Cubic ScTlF6 from first principles

This crystal was modelled from YTlF6 (Fm-3m) by replacing Y by Sc.

Method
Structure relaxed by HSE06 in the program VASP. Also run on that structure: G0W0@r2SCAN (VASP). Relaxed separately: r2SCAN (VASP).

Computing times, on virtual CPUs of a shared Intel Xeon server
Method | k-points | One run
HSE06 (VASP) | 3×3×3 | not given
r2SCAN (VASP) | 5×5×5 | not given
MS2 (GPAW) | 5×5×5 | 3.6 min on 2 CPUs
r2SCAN0 (VASP) | 3×3×3 | not given
G0W0@r2SCAN (VASP) | 4×4×4 | not given
evGW@r2SCAN (VASP) | 2×2×2 | not given
G0W0+BSE (VASP) | 4×4×4 | not given
One run is the wall time to compute the 8-atom cell from scratch, at fixed geometry with those k-points, plus any analysis of its bands, orbitals and charges, which differs between methods. Semilocal runs correct the energies, forces and stresses of HSE06 (VASP) for a coarse k-mesh, and a single run's time leaves them out. The time of a method with +BSE in its name includes its semilocal bands and screening, but not the run whose gap it borrows.

A machine-learned potential finds that this structure, once disturbed, distorts and gains at least 6 meV per atom. The G0W0@r2SCAN gap is rough, as its basis and k-mesh aren't fully converged. Spin-orbit coupling is left out of the properties listed below, though the crystal holds Tl. Optical values are for the mean permittivity over polarisations, from direct transitions, broadened by 0.1 eV or more, and lack excitons, local fields and phonons. They have a k-mesh of their own (10×10×10), which can leave them a few per cent off. For G0W0@r2SCAN they come from the transitions of r2SCAN, all moved by the difference between the direct gaps, which can jump by a few tenths of an eV where that gap changes its k-point or its bands. For HSE06 they come from its own bands, often on a coarser mesh. The onset of absorption is not the band gap. In tests on known crystals, it was typically 23% too low in PBEsol and 8% too low in r2SCAN, but 9% too high with the hybrid HSE06. The HSE06 k-mesh is coarse, which can put its gap about 0.05 eV off.

Structure
The crystal is cubic (Fm-3m). Its primitive cell in JSON:
{"lattice_angstrom": [[0.0, 4.1738, 4.1738], [4.1738, 0.0, 4.1738], [4.1738, 4.1738, 0.0]], "species": ["F", "F", "F", "F", "F", "F", "Sc", "Tl"], "fractional": [[0.742, 0.258, 0.258], [0.258, 0.742, 0.742], [0.258, 0.742, 0.258], [0.742, 0.258, 0.742], [0.258, 0.258, 0.742], [0.742, 0.742, 0.258], [0.5, 0.5, 0.5], [0.0, 0.0, 0.0]]}

Properties
Method | Band gap (eV) | Formation energy (eV/atom) | Volume per atom (Å³) | Onset of strong absorption (10 per μm), in eV
HSE06 | 6.30 | −3.028 | 18.18 | 6.84
G0W0@r2SCAN | 7.79 | n/a | n/a | 8.57
r2SCAN | 4.85 | −3.101 | 18.21 | 5.32

In HSE06 the gap is indirect; the conduction edge is mainly Tl s and F p. evGW@r2SCAN tends to overestimate gaps. The self-consistent evGW@r2SCAN in the program VASP gives a band gap of 9.26 eV. Excitons were added by the Bethe-Salpeter equation (G0W0+BSE, in VASP), on r2SCAN bands moved rigidly to the gap of G0W0@r2SCAN. In tests, such excitons' binding energies lay 10 to 90% above those of published calculations. The ions are held still. In a polar crystal their screening weakens the real binding, at times severalfold if it is well under 1 eV. The equation's k-mesh and limited bands can put its refractive index 5% off, or 10% near the absorption edge. Too narrow a borrowed gap puts the excitons too low by as much, and an index too high. In G0W0+BSE, the lowest direct exciton's binding energy is 2.40 eV, the lowest bright exciton's energy is 5.76 eV, the onset of strong absorption is 5.58 eV and the mean refractive index at 589 nm is 1.50. The binding energy counts from the smallest direct gap, and that exciton is dark or weak.

Stability
At 0 K, PBEsol in the program VASP finds it unstable, with imaginary vibration at the zone centre (down to 34i cm⁻¹).